Relaxed structures: Zn6S4SeTe

One point defect at a time was put into Zn6S4SeTe: S vacancy (site 3 of 4); Zn vacancy (site 2 of 6); Te-on-Zn antisite (site 4 of 6). The perfect cell has 36 atoms. Its lattice was held, and the atoms relaxed.

Zn6S4SeTe (Cm), relaxed in HSE06:
{"group": "Cm", "cell": {"a": 13.119, "b": 3.959, "c": 11.162, "beta": 115.18}, "sites": [["S", "2a", 0.0009, 0.5, 0.3664], ["S", "2a", 0.1653, 0, 0.203], ["S", "2a", 0.1655, 0, 0.7132], ["S", "2a", 0.3315, 0.5, 0.0447], ["Se", "2a", 0.0029, 0.5, 0.8849], ["Te", "2a", 0.3345, 0.5, 0.5372], ["Zn", "2a", 0.0155, 0, 0.4941], ["Zn", "2a", 0.1559, 0.5, 0.3135], ["Zn", "2a", 0.17, 0.5, 0.8356], ["Zn", "2a", 0.3302, 0, 0.6824], ["Zn", "2a", 0.3305, 0, 0.1651], ["Zn", "2a", 0.4974, 0.5, 0.01]]}

A neutral S vacancy (site 3 of 4) in Zn6S4SeTe (Cm), 36-atom cell, relaxed in HSE06:
35
Lattice="6.5595 5.9385 0.0071 -6.5595 5.9385 -0.0071 -4.7596 0 10.0967" pbc="T T T"
Se -0.72 1.944 1.19
Se -0.541 5.938 1.231
Se -0.72 9.932 1.19
Zn 3.362 4.181 1.719
Zn -2.981 5.938 1.68
Zn 3.362 7.696 1.719
S -3.559 3.911 2.87
Zn 1.428 5.938 2.91
S -3.559 7.966 2.87
Zn 0.682 2.015 3.19
Zn 0.682 9.862 3.19
Te 0.102 4.11 4.537
Te 0.102 7.767 4.537
Te -6.617 5.938 4.63
Zn -2.51 4.004 5.014
Zn -2.51 7.873 5.014
Zn -8.972 5.938 5.629
S -3.014 2.061 6.446
S -3.023 5.938 6.351
S -3.014 9.816 6.446
Zn -5.358 1.985 6.877
Zn -5.315 5.938 6.906
Zn -5.358 9.892 6.877
S -5.998 3.956 8.02
S 0.578 5.938 8.033
S -5.998 7.921 8.02
Zn -1.788 5.938 8.415
Zn -8.323 3.929 8.505
Zn -8.323 7.948 8.505
S -2.421 3.982 9.656
S -8.922 5.938 9.672
S -2.421 7.895 9.656
Zn -4.785 3.958 10.018
Zn 1.833 5.938 10.021
Zn -4.785 7.919 10.018

A neutral S vacancy (site 3 of 4) in Zn6S4SeTe (Cm), 36-atom cell, relaxed in PBEsol:
35
Lattice="6.4773 5.8652 0.0075 -6.4773 5.8652 -0.0075 -4.6992 0 9.9669" pbc="T T T"
Se -0.731 1.918 1.175
Se -0.516 5.865 1.236
Se -0.731 9.813 1.175
Zn 3.293 4.164 1.722
Zn -2.937 5.865 1.661
Zn 3.293 7.566 1.722
S -3.51 3.859 2.828
S -3.51 7.872 2.828
Zn 1.473 5.865 2.866
Zn 0.677 1.985 3.138
Zn 0.677 9.745 3.138
Te 0.115 4.075 4.461
Te 0.115 7.655 4.461
Te -6.537 5.865 4.568
Zn -2.478 3.959 4.945
Zn -2.478 7.771 4.945
Zn -8.878 5.865 5.548
S -2.984 5.865 6.27
S -2.975 2.049 6.362
S -2.975 9.682 6.362
Zn -5.291 1.963 6.787
Zn -5.25 5.865 6.82
Zn -5.291 9.768 6.787
S -5.925 3.907 7.915
S 0.571 5.865 7.927
S -5.925 7.824 7.915
Zn -1.766 5.865 8.312
Zn -8.22 3.882 8.396
Zn -8.22 7.849 8.396
S -2.394 3.933 9.538
S -2.394 7.798 9.538
S -8.807 5.865 9.552
Zn -4.727 3.907 9.89
Zn 1.815 5.865 9.893
Zn -4.727 7.823 9.89

A neutral S vacancy (site 3 of 4) in Zn6S4SeTe (Cm), 36-atom cell, relaxed in r2SCAN:
35
Lattice="6.5214 5.9012 0.0091 -6.5214 5.9012 -0.0091 -4.7287 0 10.0293" pbc="T T T"
Se -0.729 1.929 1.182
Se -0.528 5.901 1.223
Se -0.729 9.873 1.182
Zn 3.319 4.187 1.727
Zn -2.956 5.901 1.667
Zn 3.319 7.615 1.727
S -3.536 3.886 2.845
S -3.536 7.917 2.845
Zn 1.457 5.901 2.883
Zn 0.681 1.994 3.159
Zn 0.681 9.808 3.159
Te 0.114 4.084 4.498
Te 0.114 7.719 4.498
Te -6.582 5.901 4.599
Zn -2.492 3.983 4.974
Zn -2.492 7.82 4.974
Zn -8.924 5.901 5.599
S -3.004 5.901 6.309
S -2.993 2.054 6.404
S -2.993 9.748 6.404
Zn -5.324 1.974 6.83
Zn -5.324 9.829 6.83
Zn -5.282 5.901 6.862
S -5.961 3.93 7.966
S 0.577 5.901 7.98
S -5.961 7.872 7.966
Zn -8.271 3.904 8.45
Zn -1.776 5.901 8.361
Zn -8.271 7.899 8.45
S -2.406 3.957 9.596
S -8.867 5.901 9.608
S -2.406 7.846 9.596
Zn -4.756 3.928 9.951
Zn 1.826 5.901 9.957
Zn -4.756 7.875 9.951

A neutral Zn vacancy (site 2 of 6) in Zn6S4SeTe (Cm), 36-atom cell, relaxed in HSE06:
35
Lattice="6.5595 5.9385 0.0071 -6.5595 5.9385 -0.0071 -4.7596 0 10.0967" pbc="T T T"
Se -0.609 2.03 1.164
Se -0.536 5.938 1.249
Se -0.609 9.847 1.164
Zn -2.915 5.938 1.589
Zn 3.505 4.05 1.727
Zn 3.505 7.827 1.727
S -3.495 3.944 2.923
S 2.945 5.938 2.924
S -3.495 7.933 2.923
Zn -5.766 3.992 3.075
Zn -5.766 7.885 3.075
Te -0.008 4.522 4.61
Te -0.008 7.355 4.61
Te -6.572 5.938 4.656
Zn 3.916 5.938 5.013
Zn -2.596 4.02 5.162
Zn -2.596 7.857 5.162
S -3.005 1.992 6.359
S -3.005 9.885 6.359
S -3.072 5.938 6.482
Zn -5.316 1.913 6.911
Zn -5.316 9.964 6.911
Zn -5.35 5.938 6.968
S -5.989 3.911 7.985
S -5.989 7.966 7.985
S 0.614 5.938 8.14
Zn -1.773 2.001 8.433
Zn -1.773 9.876 8.433
Zn -1.756 5.938 8.506
S -8.902 5.938 9.631
S -2.353 3.953 9.673
S -2.353 7.924 9.673
Zn -4.722 4.048 9.99
Zn -4.722 7.829 9.99
Zn -11.217 5.938 10.067

A neutral Zn vacancy (site 2 of 6) in Zn6S4SeTe (Cm), 36-atom cell, relaxed in PBEsol:
35
Lattice="6.4773 5.8652 0.0075 -6.4773 5.8652 -0.0075 -4.6992 0 9.9669" pbc="T T T"
Se -0.606 2.003 1.15
Se -0.606 9.728 1.15
Se -0.522 5.865 1.288
Zn -2.904 5.865 1.593
Zn 3.459 4.001 1.707
Zn 3.459 7.73 1.707
S -3.463 3.891 2.879
S 2.854 5.865 2.896
S -3.463 7.839 2.879
Zn 0.753 2.037 3.096
Zn 0.753 9.693 3.096
Te 0.013 4.386 4.522
Te 0.013 7.344 4.522
Te -6.49 5.865 4.578
Zn 3.87 5.865 4.951
Zn -2.551 3.956 5.074
Zn -2.551 7.774 5.074
S -2.957 1.965 6.279
S -2.957 9.766 6.279
S -3.014 5.865 6.375
Zn -5.244 1.904 6.811
Zn -5.244 9.826 6.811
Zn -5.275 5.865 6.859
S -5.907 3.872 7.888
S -5.907 7.859 7.888
S 0.612 5.865 8.02
Zn -1.748 1.977 8.326
Zn -1.748 9.753 8.326
Zn -1.729 5.865 8.38
S -2.325 3.909 9.548
S -8.779 5.865 9.509
S -2.325 7.821 9.548
Zn -4.662 4.001 9.867
Zn -11.064 5.865 9.935
Zn -4.662 7.729 9.867

A neutral Zn vacancy (site 2 of 6) in Zn6S4SeTe (Cm), 36-atom cell, relaxed in r2SCAN:
35
Lattice="6.5214 5.9012 0.0091 -6.5214 5.9012 -0.0091 -4.7287 0 10.0293" pbc="T T T"
Se -0.602 2.017 1.158
Se -0.541 5.901 1.244
Se -0.602 9.786 1.158
Zn -2.916 5.901 1.589
Zn 3.49 4.021 1.714
Zn 3.49 7.781 1.714
S -3.485 3.917 2.9
S 2.924 5.901 2.904
S -3.485 7.886 2.9
Zn -5.751 3.891 3.086
Zn -5.751 7.911 3.086
Te 0.001 4.439 4.573
Te -6.528 5.901 4.613
Te 0.001 7.363 4.573
Zn 3.903 5.901 4.982
Zn -2.579 3.987 5.117
Zn -2.579 7.816 5.117
S -2.982 1.977 6.319
S -2.982 9.825 6.319
S -3.046 5.901 6.43
Zn -5.279 1.908 6.864
Zn -5.315 5.901 6.911
Zn -5.279 9.894 6.864
S -5.949 3.89 7.933
S -5.949 7.913 7.933
S 0.617 5.901 8.084
Zn -1.758 1.989 8.378
Zn -1.741 5.901 8.443
Zn -1.758 9.814 8.378
S -2.336 3.93 9.607
S -8.845 5.901 9.565
S -2.336 7.873 9.607
Zn -4.69 4.02 9.922
Zn -4.69 7.783 9.922
Zn -11.142 5.901 10.001

A neutral Te-on-Zn antisite (site 4 of 6) in Zn6S4SeTe (Cm), 36-atom cell, relaxed in HSE06:
36
Lattice="6.5595 5.9385 0.0071 -6.5595 5.9385 -0.0071 -4.7596 0 10.0967" pbc="T T T"
Se -0.6 1.956 1.178
Se -0.648 5.938 1.161
Se -0.6 9.921 1.178
Zn 3.537 3.959 1.644
Zn -3.048 5.938 1.648
Zn 3.537 7.918 1.644
S 2.951 5.938 2.829
S -3.569 3.956 2.852
S -3.569 7.921 2.852
Zn -5.877 4.045 3.206
Zn 0.665 5.938 3.185
Zn -5.877 7.832 3.206
Te -0.018 3.935 4.625
Te -0.018 7.942 4.625
Te -6.637 5.938 4.679
Zn -2.585 3.873 4.996
Zn 3.955 5.938 4.984
Zn -2.585 8.004 4.996
S -3.05 1.969 6.339
S -2.696 5.938 6.282
S -3.05 9.908 6.339
Zn -5.319 1.898 6.859
Zn -5.319 9.979 6.859
Te -4.893 5.938 7.548
S 0.629 5.938 8.066
S -6.054 3.691 8.175
S -6.054 8.186 8.175
Zn -1.849 1.99 8.393
Zn -1.849 9.887 8.393
Zn -1.695 5.938 8.488
S -2.359 3.954 9.643
S -8.902 5.938 9.606
S -2.359 7.923 9.643
Zn -11.228 5.938 10.003
Zn -4.676 3.94 10.08
Zn -4.676 7.937 10.08

A neutral Te-on-Zn antisite (site 4 of 6) in Zn6S4SeTe (Cm), 36-atom cell, relaxed in PBEsol:
36
Lattice="6.4773 5.8652 0.0075 -6.4773 5.8652 -0.0075 -4.6992 0 9.9669" pbc="T T T"
Se -0.644 5.865 1.142
Se -0.591 1.927 1.175
Se -0.591 9.804 1.175
Zn 3.488 3.905 1.62
Zn -3.015 5.865 1.623
Zn 3.488 7.825 1.62
S -3.527 3.91 2.809
S 2.918 5.865 2.785
S -3.527 7.82 2.809
Zn 0.658 5.865 3.14
Zn -5.798 4.022 3.179
Zn -5.798 7.709 3.179
Te -0.015 3.879 4.559
Te -0.015 7.852 4.559
Te -6.545 5.865 4.696
Zn -2.557 3.821 4.925
Zn 3.89 5.865 4.914
Zn -2.557 7.909 4.925
S -3.02 1.941 6.25
S -2.599 5.865 6.159
S -3.02 9.79 6.25
Zn -5.261 1.874 6.775
Zn -5.261 9.857 6.775
Te -4.784 5.865 7.465
S 0.613 5.865 7.968
S -5.993 3.635 8.078
S -5.993 8.095 8.078
Zn -1.832 1.957 8.275
Zn -1.832 9.774 8.275
Zn -1.691 5.865 8.375
S -2.324 3.897 9.515
S -8.793 5.865 9.479
S -2.324 7.833 9.515
Zn -4.611 3.888 9.949
Zn -11.085 5.865 9.87
Zn -4.611 7.843 9.949

A neutral Te-on-Zn antisite (site 4 of 6) in Zn6S4SeTe (Cm), 36-atom cell, relaxed in r2SCAN:
36
Lattice="6.5214 5.9012 0.0091 -6.5214 5.9012 -0.0091 -4.7287 0 10.0293" pbc="T T T"
Se -0.594 1.942 1.174
Se -0.646 5.901 1.156
Se -0.594 9.861 1.174
Zn 3.518 3.932 1.634
Zn -3.031 5.901 1.634
Zn 3.518 7.87 1.634
S -3.546 3.933 2.83
S 2.933 5.901 2.806
S -3.546 7.869 2.83
Zn -5.835 4.029 3.185
Zn 0.662 5.901 3.163
Zn -5.835 7.773 3.185
Te -0.01 3.905 4.591
Te -0.01 7.897 4.591
Te -6.608 5.901 4.659
Zn -2.564 3.847 4.958
Zn 3.918 5.901 4.951
Zn -2.564 7.955 4.958
S -2.638 5.901 6.22
S -3.038 1.958 6.296
S -3.038 9.844 6.296
Zn -5.292 1.888 6.817
Zn -5.292 9.915 6.817
Te -4.841 5.901 7.495
S 0.63 5.901 8.018
S -6.032 3.658 8.128
S -6.032 8.145 8.128
Zn -1.843 1.976 8.335
Zn -1.843 9.827 8.335
Zn -1.681 5.901 8.434
S -8.849 5.901 9.539
S -2.342 3.927 9.582
S -2.342 7.875 9.582
Zn -11.157 5.901 9.934
Zn -4.646 3.915 10.013
Zn -4.646 7.887 10.013
